Trigonal ZrNb2B6 from first principles

This crystal was modelled from ZrB2 (P6/mmm) by replacing 66.7% of the Zr by Nb in an ordered pattern.

How was it computed?
VASP relaxed the cell in PBEsol, with PBE PAW potentials (B, Zr_sv, Nb_sv), a 520 eV cutoff, Gaussian smearing of 0.1 eV. A copy was also relaxed with the machine-learned potential PET-OMAD-S.

Computing times, on virtual CPUs of a shared server
Method | k-points | One run
PBEsol (VASP) | 8×8×8 | 75 s on 1 CPU
PET-OMAD-S | n/a | under 1 s on 1 CPU
One run is the wall time to compute the 9-atom cell from scratch, at fixed geometry with those k-points, plus any analysis of its bands, orbitals and charges, which differs between methods.

The thermal expansion is from quasi-harmonic theory to first order, for the perfect crystal. Against 85 measured crystals, PBEsol's mean coefficient was typically 8% off in insulators and 12% in metals, mostly too low, and one time in ten a quarter off or more. The phonons were computed in supercells, with k-meshes of their own and a smearing of 0.3 eV. The learned potential's expansion is only a rough guide: typically 10% off PBEsol's, and at times a third or more. A metal's electrons add a small part, which the learned potential leaves out. The heat capacity is that of harmonic phonons and any free electrons at the static lattice, with the work of expansion. Against 97 measured crystals, PBEsol's heat capacity was typically 1.5% off, and one time in ten 5% or more.

Where are the atoms?
The crystal is trigonal (R-3m). Its primitive cell in JSON:
{"lattice_angstrom": [[3.1149, 0.0, 3.355], [-1.5574, 2.6975, 3.355], [-1.5574, -2.6975, 3.355]], "species": ["B", "B", "B", "B", "B", "B", "Nb", "Nb", "Zr"], "fractional": [[0.1667, 0.4982, 0.8352], [0.4982, 0.8352, 0.1667], [0.8352, 0.1667, 0.4982], [0.4982, 0.1667, 0.8352], [0.8352, 0.4982, 0.1667], [0.1667, 0.8352, 0.4982], [0.9976, 0.9976, 0.9976], [0.3357, 0.3357, 0.3357], [0.6667, 0.6667, 0.6667]]}

What does the calculation predict?
Property | Method and value
Formation energy (eV/atom) | PBEsol gives −0.888, PET-OMAD-S gives −0.895
Volume per atom (Å³) | PBEsol gives 9.40, PET-OMAD-S gives 9.39
Mean linear thermal expansion coefficient at 300 K (10⁻⁶/K) | PBEsol gives 5.23, PET-OMAD-S gives 6.53
Heat capacity at constant pressure at 300 K (J/(K·mol of atoms)) | PBEsol gives 16.3, PET-OMAD-S gives 16.6

It has no band gap in PBEsol, and the states at the Fermi level are mainly Nb d and B p.

What is known of its stability?
At 0 K, PBEsol finds no imaginary vibration at the zone centre.